Relaxed structures: Mn2NiGaN

Shear strain was applied to Mn2NiGaN between [001] and [100]. The strain is the decrease of the right angle between them, in hundredths of a radian. Only the atoms relaxed in the strained cells.

Mn2NiGaN (P4/mmm), +1.8% shear strain between [001] and [100], spin-polarized, relaxed in PBEsol (ABINIT):
{"group": "P2/m", "cell": {"a": 3.713, "b": 3.713, "c": 3.827, "beta": 91.03}, "sites": [["Ga", "1a", 0, 0, 0], ["Mn", "1f", 0, 0.5, 0.5], ["Mn", "1g", 0.5, 0, 0.5], ["N", "1h", 0.5, 0.5, 0.5], ["Ni", "1e", 0.5, 0.5, 0]]}

Mn2NiGaN (P4/mmm), +3.6% shear strain between [001] and [100], spin-polarized, relaxed in PBEsol (ABINIT):
{"group": "P2/m", "cell": {"a": 3.714, "b": 3.713, "c": 3.827, "beta": 92.06}, "sites": [["Ga", "1a", 0, 0, 0], ["Mn", "1f", 0, 0.5, 0.5], ["Mn", "1g", 0.5, 0, 0.5], ["N", "1h", 0.5, 0.5, 0.5], ["Ni", "1e", 0.5, 0.5, 0]]}

Mn2NiGaN (P4/mmm), +5.4% shear strain between [001] and [100], spin-polarized, relaxed in PBEsol (ABINIT):
{"group": "P2/m", "cell": {"a": 3.715, "b": 3.713, "c": 3.828, "beta": 93.09}, "sites": [["Ga", "1a", 0, 0, 0], ["Mn", "1f", 0, 0.5, 0.5], ["Mn", "1g", 0.5, 0, 0.5], ["N", "1h", 0.5, 0.5, 0.5], ["Ni", "1e", 0.5, 0.5, 0]]}
